Relaxed structures: GaAlNSb

The Al and Ga atoms of GaAlNSb were arranged in different patterns on the sites that they share. All patterns used one cell of 16 atoms with 8 of these sites, and the atoms and the lattice relaxed.

GaAlNSb (Pmc21), relaxed in r2SCAN (VASP):
{"group": "Pmc2_1", "cell": {"a": 3.714, "b": 6.557, "c": 6.044}, "sites": [["Al", "2a", 0, 0.3949, 0.0591], ["Ga", "2b", 0.5, 0.2359, 0.4444], ["N", "2a", 0, 0.3749, 0.3706], ["Sb", "2b", 0.5, 0.165, 0.874]]}

GaAlNSb (Pm), relaxed in r2SCAN (VASP):
{"group": "Pm", "cell": {"a": 6.066, "b": 3.668, "c": 6.573, "beta": 90.94}, "sites": [["Al", "1a", 0.0566, 0, 0.6114], ["Al", "1b", 0.4326, 0.5, 0.7533], ["Ga", "1a", 0.5564, 0, 0.3876], ["Ga", "1b", 0.9535, 0.5, 0.2361], ["N", "1a", 0.3702, 0, 0.641], ["N", "1a", 0.8815, 0, 0.3719], ["Sb", "1b", 0.3781, 0.5, 0.1617], ["Sb", "1b", 0.8671, 0.5, 0.837]]}

GaAlNSb (Pm), relaxed in PBEsol (VASP):
{"group": "Pm", "cell": {"a": 6.085, "b": 3.594, "c": 6.628, "beta": 90.88}, "sites": [["Al", "1a", 0.4329, 0, 0.7521], ["Al", "1b", 0.0588, 0.5, 0.6078], ["Ga", "1a", 0.9524, 0, 0.2385], ["Ga", "1b", 0.5586, 0.5, 0.3914], ["N", "1b", 0.3712, 0.5, 0.6391], ["N", "1b", 0.8803, 0.5, 0.3722], ["Sb", "1a", 0.3759, 0, 0.1573], ["Sb", "1a", 0.866, 0, 0.8416]]}
